Relaxed structures: CoGe

One point defect at a time was put into CoGe: Ge vacancy; Co vacancy; Ge-on-Co antisite. The perfect cell has 32 atoms. Its lattice was held, and the atoms relaxed.

A neutral Ge-on-Co antisite in CoGe (P213), 32-atom cell, spin-polarized, relaxed in PBEsol (GPAW) (doubtful: the result may have an error that comes from the set-up or the analysis):
{"group": "R3", "cell": {"a": 12.941, "c": 7.925}, "sites": [["Co", "9b", 0.0471, 0.197, 0.7045], ["Co", "9b", 0.0494, 0.6997, 0.6995], ["Co", "9b", 0.1342, 0.0109, 0.3679], ["Co", "9b", 0.1621, 0.4584, 0.7007], ["Co", "9b", 0.1644, 0.3358, 0.2225], ["Ge", "3a", 0, 0, 0.5783], ["Ge", "3a", 0, 0, 0.9035], ["Ge", "9b", 0.0034, 0.5005, 0.5884], ["Ge", "9b", 0.0202, 0.3846, 0.1367], ["Ge", "9b", 0.0226, 0.8777, 0.1529], ["Ge", "9b", 0.0285, 0.8104, 0.4719], ["Ge", "9b", 0.1815, 0.7244, 0.461]]}
